Relaxed structures: InSn

Hydrostatic pressure was applied to InSn. The atoms and the lattice relaxed at each pressure.

InSn (P4/mmm), relaxed in PBEsol (VASP):
{"group": "P4/mmm", "cell": {"a": 3.181, "c": 5.16}, "sites": [["In", "1a", 0, 0, 0], ["Sn", "1d", 0.5, 0.5, 0.5]]}

InSn (P4/mmm), relaxed in PBEsol+D3(BJ)-ATM (our DFT code):
{"group": "P4/mmm", "cell": {"a": 3.142, "c": 5.065}, "sites": [["In", "1a", 0, 0, 0], ["Sn", "1d", 0.5, 0.5, 0.5]]}

InSn (P4/mmm), relaxed in rMS-RPBEl (VASP):
{"group": "P4/mmm", "cell": {"a": 3.216, "c": 5.174}, "sites": [["In", "1a", 0, 0, 0], ["Sn", "1d", 0.5, 0.5, 0.5]]}

InSn (P4/mmm), relaxed in HSE06 (our DFT code):
{"group": "P4/mmm", "cell": {"a": 3.155, "c": 5.456}, "sites": [["In", "1a", 0, 0, 0], ["Sn", "1d", 0.5, 0.5, 0.5]]}

InSn (P4/mmm), relaxed in optB88-vdW (CP2K):
{"group": "P4/mmm", "cell": {"a": 3.31, "c": 5.345}, "sites": [["In", "1a", 0, 0, 0], ["Sn", "1d", 0.5, 0.5, 0.5]]}

InSn (P4/mmm), at 1 GPa, relaxed in PBEsol (VASP):
{"group": "P4/mmm", "cell": {"a": 3.164, "c": 5.118}, "sites": [["In", "1a", 0, 0, 0], ["Sn", "1d", 0.5, 0.5, 0.5]]}

InSn (P4/mmm), at 1 GPa, relaxed in r2SCAN (our DFT code):
{"group": "P4/mmm", "cell": {"a": 3.181, "c": 5.211}, "sites": [["In", "1a", 0, 0, 0], ["Sn", "1d", 0.5, 0.5, 0.5]]}

InSn (P4/mmm), at 1 GPa, relaxed in rMS-RPBEl (VASP):
{"group": "P4/mmm", "cell": {"a": 3.196, "c": 5.136}, "sites": [["In", "1a", 0, 0, 0], ["Sn", "1d", 0.5, 0.5, 0.5]]}

InSn (P4/mmm), at 1 GPa, relaxed in HSE06 (our DFT code):
{"group": "P4/mmm", "cell": {"a": 3.135, "c": 5.416}, "sites": [["In", "1a", 0, 0, 0], ["Sn", "1d", 0.5, 0.5, 0.5]]}

InSn (P4/mmm), at 1 GPa, relaxed in optB88-vdW (CP2K):
{"group": "P4/mmm", "cell": {"a": 3.282, "c": 5.297}, "sites": [["In", "1a", 0, 0, 0], ["Sn", "1d", 0.5, 0.5, 0.5]]}

InSn (P4/mmm), at 2 GPa, relaxed in PBEsol (VASP):
{"group": "P4/mmm", "cell": {"a": 3.147, "c": 5.082}, "sites": [["In", "1a", 0, 0, 0], ["Sn", "1d", 0.5, 0.5, 0.5]]}

InSn (P4/mmm), at 2 GPa, relaxed in r2SCAN (our DFT code):
{"group": "P4/mmm", "cell": {"a": 3.164, "c": 5.169}, "sites": [["In", "1a", 0, 0, 0], ["Sn", "1d", 0.5, 0.5, 0.5]]}

InSn (P4/mmm), at 2 GPa, relaxed in rMS-RPBEl (VASP):
{"group": "P4/mmm", "cell": {"a": 3.177, "c": 5.104}, "sites": [["In", "1a", 0, 0, 0], ["Sn", "1d", 0.5, 0.5, 0.5]]}

InSn (P4/mmm), at 2 GPa, relaxed in HSE06 (our DFT code):
{"group": "P4/mmm", "cell": {"a": 3.117, "c": 5.379}, "sites": [["In", "1a", 0, 0, 0], ["Sn", "1d", 0.5, 0.5, 0.5]]}

InSn (P4/mmm), at 2 GPa, relaxed in optB88-vdW (CP2K):
{"group": "P4/mmm", "cell": {"a": 3.257, "c": 5.256}, "sites": [["In", "1a", 0, 0, 0], ["Sn", "1d", 0.5, 0.5, 0.5]]}

InSn (P4/mmm), at 3 GPa, relaxed in PBEsol (VASP):
{"group": "P4/mmm", "cell": {"a": 3.132, "c": 5.051}, "sites": [["In", "1a", 0, 0, 0], ["Sn", "1d", 0.5, 0.5, 0.5]]}

InSn (P4/mmm), at 3 GPa, relaxed in r2SCAN (our DFT code):
{"group": "P4/mmm", "cell": {"a": 3.148, "c": 5.133}, "sites": [["In", "1a", 0, 0, 0], ["Sn", "1d", 0.5, 0.5, 0.5]]}

InSn (P4/mmm), at 3 GPa, relaxed in rMS-RPBEl (VASP):
{"group": "P4/mmm", "cell": {"a": 3.161, "c": 5.072}, "sites": [["In", "1a", 0, 0, 0], ["Sn", "1d", 0.5, 0.5, 0.5]]}

InSn (P4/mmm), at 3 GPa, relaxed in HSE06 (our DFT code):
{"group": "P4/mmm", "cell": {"a": 3.1, "c": 5.345}, "sites": [["In", "1a", 0, 0, 0], ["Sn", "1d", 0.5, 0.5, 0.5]]}

InSn (P4/mmm), at 3 GPa, relaxed in optB88-vdW (CP2K):
{"group": "P4/mmm", "cell": {"a": 3.234, "c": 5.216}, "sites": [["In", "1a", 0, 0, 0], ["Sn", "1d", 0.5, 0.5, 0.5]]}

InSn (P4/mmm), at 4 GPa, relaxed in PBEsol (VASP):
{"group": "P4/mmm", "cell": {"a": 3.118, "c": 5.022}, "sites": [["In", "1a", 0, 0, 0], ["Sn", "1d", 0.5, 0.5, 0.5]]}

InSn (P4/mmm), at 4 GPa, relaxed in PBEsol+D3(BJ)-ATM (our DFT code):
{"group": "P4/mmm", "cell": {"a": 3.085, "c": 4.947}, "sites": [["In", "1a", 0, 0, 0], ["Sn", "1d", 0.5, 0.5, 0.5]]}

InSn (P4/mmm), at 4 GPa, relaxed in r2SCAN (our DFT code):
{"group": "P4/mmm", "cell": {"a": 3.134, "c": 5.101}, "sites": [["In", "1a", 0, 0, 0], ["Sn", "1d", 0.5, 0.5, 0.5]]}

InSn (P4/mmm), at 4 GPa, relaxed in rMS-RPBEl (VASP):
{"group": "P4/mmm", "cell": {"a": 3.146, "c": 5.043}, "sites": [["In", "1a", 0, 0, 0], ["Sn", "1d", 0.5, 0.5, 0.5]]}

InSn (P4/mmm), at 4 GPa, relaxed in HSE06 (our DFT code):
{"group": "P4/mmm", "cell": {"a": 3.085, "c": 5.313}, "sites": [["In", "1a", 0, 0, 0], ["Sn", "1d", 0.5, 0.5, 0.5]]}

InSn (P4/mmm), at 4 GPa, relaxed in optB88-vdW (CP2K):
{"group": "P4/mmm", "cell": {"a": 3.214, "c": 5.183}, "sites": [["In", "1a", 0, 0, 0], ["Sn", "1d", 0.5, 0.5, 0.5]]}
